Relaxed structures: ZrTi2O

In ZrTi2O, a fraction x of the Ti atoms was replaced by Hf. Every composition used one cell of 8 atoms with 4 of these sites, and the atoms and the lattice relaxed.

ZrTi2O (Cmmm), relaxed in vdW-DF2 (VASP):
{"group": "Cmmm", "cell": {"a": 4.751, "b": 8.562, "c": 3.083}, "sites": [["O", "2b", 0, 0.5, 0], ["Ti", "4j", 0, 0.3265, 0.5], ["Zr", "2a", 0, 0, 0]]}

ZrTi2O (Cmmm), relaxed in HSEsol (our DFT code):
{"group": "Cmmm", "cell": {"a": 4.614, "b": 8.286, "c": 2.99}, "sites": [["O", "2b", 0, 0.5, 0], ["Ti", "4j", 0, 0.3299, 0.5], ["Zr", "2a", 0, 0, 0]]}

ZrTi2O (Cmmm), relaxed in BLYP (SIESTA):
{"group": "Cmmm", "cell": {"a": 4.73, "b": 8.523, "c": 3.069}, "sites": [["O", "2b", 0, 0.5, 0], ["Ti", "4j", 0, 0.3271, 0.5], ["Zr", "2a", 0, 0, 0]]}

Zr2HfTi3O2 (Imm2), relaxed in PBEsol (our DFT code):
{"group": "Imm2", "cell": {"a": 4.662, "b": 6.08, "c": 8.496}, "sites": [["Hf", "2a", 0, 0, 0.6749], ["O", "4d", 0, 0.2537, 0.4973], ["Ti", "2a", 0, 0, 0.3279], ["Ti", "2b", 0, 0.5, 0.335], ["Ti", "2b", 0, 0.5, 0.6691], ["Zr", "4d", 0, 0.2493, 0.9992]]}

Zr2HfTi3O2 (Imm2), relaxed in vdW-DF2 (VASP):
{"group": "Imm2", "cell": {"a": 4.822, "b": 6.241, "c": 8.714}, "sites": [["Hf", "2a", 0, 0, 0.6759], ["O", "4d", 0, 0.2531, 0.4981], ["Ti", "2a", 0, 0, 0.3239], ["Ti", "2b", 0, 0.5, 0.3328], ["Ti", "2b", 0, 0.5, 0.6735], ["Zr", "4d", 0, 0.2493, 0.9988]]}

ZrHfTiO (Immm), relaxed in PBEsol (our DFT code):
{"group": "Immm", "cell": {"a": 4.715, "b": 6.141, "c": 8.644}, "sites": [["Hf", "4j", 0, 0.5, 0.3233], ["O", "4h", 0, 0.2435, 0.5], ["Ti", "4i", 0, 0, 0.3365], ["Zr", "4g", 0, 0.2515, 0]]}

ZrHfTiO (Immm), relaxed in vdW-DF2 (VASP):
{"group": "Immm", "cell": {"a": 4.889, "b": 6.295, "c": 8.854}, "sites": [["Hf", "4j", 0, 0.5, 0.3214], ["O", "4h", 0, 0.2448, 0.5], ["Ti", "4i", 0, 0, 0.3331], ["Zr", "4g", 0, 0.2513, 0]]}

ZrHfTiO (Immm), relaxed in HSEsol (our DFT code):
{"group": "Immm", "cell": {"a": 4.734, "b": 6.131, "c": 8.6}, "sites": [["Hf", "4j", 0, 0.5, 0.3245], ["O", "4h", 0, 0.2422, 0.5], ["Ti", "4i", 0, 0, 0.3369], ["Zr", "4g", 0, 0.2518, 0]]}

ZrHfTiO (Immm), relaxed in HSE06 (our DFT code):
{"group": "Immm", "cell": {"a": 4.789, "b": 6.173, "c": 8.655}, "sites": [["Hf", "4j", 0, 0.5, 0.3243], ["O", "4h", 0, 0.2424, 0.5], ["Ti", "4i", 0, 0, 0.3368], ["Zr", "4g", 0, 0.2518, 0]]}

ZrHfTiO (Immm), relaxed in BLYP (SIESTA):
{"group": "Immm", "cell": {"a": 4.854, "b": 6.273, "c": 8.809}, "sites": [["Hf", "4j", 0, 0.5, 0.3213], ["O", "4h", 0, 0.2441, 0.5], ["Ti", "4i", 0, 0, 0.3334], ["Zr", "4g", 0, 0.2516, 0]]}

Zr2Hf3TiO2 (Imm2), relaxed in PBEsol (our DFT code):
{"group": "Imm2", "cell": {"a": 4.792, "b": 6.221, "c": 8.749}, "sites": [["Hf", "2a", 0, 0, 0.3282], ["Hf", "2a", 0, 0, 0.6764], ["Hf", "2b", 0, 0.5, 0.6693], ["O", "4d", 0, 0.2532, 0.4972], ["Ti", "2b", 0, 0.5, 0.3339], ["Zr", "4d", 0, 0.2493, 0.9989]]}

Zr2Hf3TiO2 (Imm2), relaxed in vdW-DF2 (VASP):
{"group": "Imm2", "cell": {"a": 4.982, "b": 6.375, "c": 8.953}, "sites": [["Hf", "2a", 0, 0, 0.327], ["Hf", "2a", 0, 0, 0.6794], ["Hf", "2b", 0, 0.5, 0.6704], ["O", "4d", 0, 0.2523, 0.498], ["Ti", "2b", 0, 0.5, 0.3295], ["Zr", "4d", 0, 0.2497, 0.9989]]}

ZrHf2O (Cmmm), relaxed in r2SCAN (our DFT code):
{"group": "Cmmm", "cell": {"a": 4.936, "b": 8.878, "c": 3.163}, "sites": [["Hf", "4j", 0, 0.3281, 0.5], ["O", "2b", 0, 0.5, 0], ["Zr", "2a", 0, 0, 0]]}

ZrHf2O (Cmmm), relaxed in PBEsol (our DFT code):
{"group": "Cmmm", "cell": {"a": 4.865, "b": 8.848, "c": 3.142}, "sites": [["Hf", "4j", 0, 0.3283, 0.5], ["O", "2b", 0, 0.5, 0], ["Zr", "2a", 0, 0, 0]]}

ZrHf2O (Cmmm), relaxed in vdW-DF2 (VASP):
{"group": "Cmmm", "cell": {"a": 5.067, "b": 9.049, "c": 3.216}, "sites": [["Hf", "4j", 0, 0.3262, 0.5], ["O", "2b", 0, 0.5, 0], ["Zr", "2a", 0, 0, 0]]}
